Relaxed structures: Ag2SnSbSe4

Biaxial strain was applied to Ag2SnSbSe4 in the (001) plane. Positive strain is tensile. Indices refer to the conventional cell of the ordered crystal (P2/m). The atoms and the rest of the lattice relaxed, so that the only stress is the imposed one.

Ag2SnSbSe4 (P2/m), -1.2% biaxial strain in the (001) plane, relaxed in r2SCAN (VASP):
{"group": "P2/m", "cell": {"a": 6.877, "b": 4.006, "c": 7.118, "beta": 109.18}, "sites": [["Ag", "1a", 0, 0, 0], ["Ag", "1f", 0, 0.5, 0.5], ["Sb", "1g", 0.5, 0, 0.5], ["Se", "2m", 0.242, 0, 0.7477], ["Se", "2n", 0.2426, 0.5, 0.2487], ["Sn", "1e", 0.5, 0.5, 0]]}

Ag2SnSbSe4 (P2/m), -1.2% biaxial strain in the (001) plane, relaxed in PBEsol (VASP):
{"group": "P2/m", "cell": {"a": 6.725, "b": 3.976, "c": 7.071, "beta": 109.51}, "sites": [["Ag", "1a", 0, 0, 0], ["Ag", "1f", 0, 0.5, 0.5], ["Sb", "1g", 0.5, 0, 0.5], ["Se", "2m", 0.2352, 0, 0.7449], ["Se", "2n", 0.2356, 0.5, 0.2466], ["Sn", "1e", 0.5, 0.5, 0]]}

Ag2SnSbSe4 (P2/m), -2.4% biaxial strain in the (001) plane, relaxed in r2SCAN (VASP):
{"group": "P2/m", "cell": {"a": 6.794, "b": 3.958, "c": 7.187, "beta": 108.64}, "sites": [["Ag", "1a", 0, 0, 0], ["Ag", "1f", 0, 0.5, 0.5], ["Sb", "1g", 0.5, 0, 0.5], ["Se", "2m", 0.2415, 0, 0.7489], ["Se", "2n", 0.2418, 0.5, 0.2493], ["Sn", "1e", 0.5, 0.5, 0]]}

Ag2SnSbSe4 (P2/m), -2.4% biaxial strain in the (001) plane, relaxed in PBEsol (VASP):
{"group": "P2/m", "cell": {"a": 6.643, "b": 3.927, "c": 7.146, "beta": 108.98}, "sites": [["Ag", "1a", 0, 0, 0], ["Ag", "1f", 0, 0.5, 0.5], ["Sb", "1g", 0.5, 0, 0.5], ["Se", "2m", 0.2349, 0, 0.7459], ["Se", "2n", 0.2349, 0.5, 0.2471], ["Sn", "1e", 0.5, 0.5, 0]]}

Ag2SnSbSe4 (P2/m), -3.6% biaxial strain in the (001) plane, relaxed in r2SCAN (VASP):
{"group": "P2/m", "cell": {"a": 6.71, "b": 3.909, "c": 7.255, "beta": 108.01}, "sites": [["Ag", "1a", 0, 0, 0], ["Ag", "1f", 0, 0.5, 0.5], ["Sb", "1g", 0.5, 0, 0.5], ["Se", "2m", 0.2412, 0, 0.7503], ["Se", "2n", 0.241, 0.5, 0.2501], ["Sn", "1e", 0.5, 0.5, 0]]}

Ag2SnSbSe4 (P2/m), -3.6% biaxial strain in the (001) plane, relaxed in PBEsol (VASP):
{"group": "P2/m", "cell": {"a": 6.562, "b": 3.879, "c": 7.222, "beta": 108.43}, "sites": [["Ag", "1a", 0, 0, 0], ["Ag", "1f", 0, 0.5, 0.5], ["Sb", "1g", 0.5, 0, 0.5], ["Se", "2m", 0.2345, 0, 0.747], ["Se", "2n", 0.2343, 0.5, 0.2477], ["Sn", "1e", 0.5, 0.5, 0]]}

Ag2SnSbSe4 (P2/m), -3.6% biaxial strain in the (001) plane, other dimensions held, relaxed in r2SCAN (VASP):
{"group": "P2/m", "cell": {"a": 6.71, "b": 3.909, "c": 7.02, "beta": 109.05}, "sites": [["Ag", "1a", 0, 0, 0], ["Ag", "1f", 0, 0.5, 0.5], ["Sb", "1g", 0.5, 0, 0.5], ["Se", "2m", 0.2399, 0, 0.7479], ["Se", "2n", 0.2397, 0.5, 0.2471], ["Sn", "1e", 0.5, 0.5, 0]]}

Ag2SnSbSe4 (P2/m), -3.6% biaxial strain in the (001) plane, other dimensions held, relaxed in PBEsol (VASP):
{"group": "P2/m", "cell": {"a": 6.562, "b": 3.879, "c": 6.966, "beta": 109.4}, "sites": [["Ag", "1a", 0, 0, 0], ["Ag", "1f", 0, 0.5, 0.5], ["Sb", "1g", 0.5, 0, 0.5], ["Se", "2m", 0.2339, 0, 0.7454], ["Se", "2n", 0.2336, 0.5, 0.2451], ["Sn", "1e", 0.5, 0.5, 0]]}
